Computed properties of Pd8AuSn2 (C2/m)

The starting structure is a calculated one from the Alexandria database (agm003515237).

How was it computed?
We optimised the atoms and lattice with plane-wave r2SCAN in our DFT code, keeping the symmetry. We then ran the hybrid HSE06 (our DFT code) on the result. For comparison we relaxed it with PBEsol (our DFT code) and the machine-learned potential PET-OMAD-S.

Computing times, on virtual CPUs of a shared AMD EPYC server
Method | k-points | One run
r2SCAN (our DFT code) | 8×8×5 | 78 s on 2 CPUs
r2SCAN (VASP) | 8×8×5 | not given
PBEsol (our DFT code) | 8×8×5 | 61 s on 2 CPUs
r2SCAN+rVV10 (our DFT code) | 8×8×5 | 49 s on 2 CPUs
HSE06 (our DFT code) | 8×8×5 | 75 s on 12 CPUs
HSEsol (our DFT code) | 8×8×5 | 77 s on 12 CPUs
PET-OMAD-S | n/a | under 1 s on 1 CPU
One run is the wall time to compute the 11-atom cell from scratch, at fixed geometry with those k-points, plus any analysis of its bands, orbitals and charges, which differs between methods.

HSE06 tends to make a metal's bands too wide and its moments too large, so a GGA is often nearer to measurement. The density of states is a broadened average over interpolated bands, and can be 20% or more from the value at the Fermi level itself.

What does the calculation predict?
Property | r2SCAN | HSE06 | PBEsol | PET-OMAD-S
Formation energy (eV/atom) | −0.356 | n/a | −0.365 | −0.365
Volume per atom (Å³) | 16.12 | n/a | 15.73 | 15.73
Bulk modulus (GPa) | n/a | n/a | 173 | 163
Density of states within 0.4 eV of E_F (states/eV per atom) | 0.42 | 0.30 | 0.50 | n/a
Shear modulus (GPa) | n/a | n/a | 46 | 44
Debye temperature from elasticity (K) | n/a | n/a | 259 | 253
Highest phonon at Γ (cm⁻¹) | n/a | n/a | 215 | 212

It has no band gap in r2SCAN. It has none in HSE06 or HSEsol either.

What is known of its stability?
At 0 K, PBEsol finds no imaginary vibration at the zone centre.

Where are the atoms?
The crystal is monoclinic (C2/m). Its primitive cell in extended XYZ format, in Å:
11
Lattice="7.0822 -2.0514 -0.016 7.0822 2.0514 -0.016 -2.1448 0 6.1072" pbc="T T T"
Pd 0.38 0 2.796
Pd 11.639 0 3.279
Pd 0.523 0 5.578
Pd 11.497 0 0.497
Pd 3.286 0 4.815
Pd 8.734 0 1.26
Pd 5.968 0 1.642
Pd 6.052 0 4.433
Sn 3.319 0 2.028
Sn 8.701 0 4.047
Au 0 0 0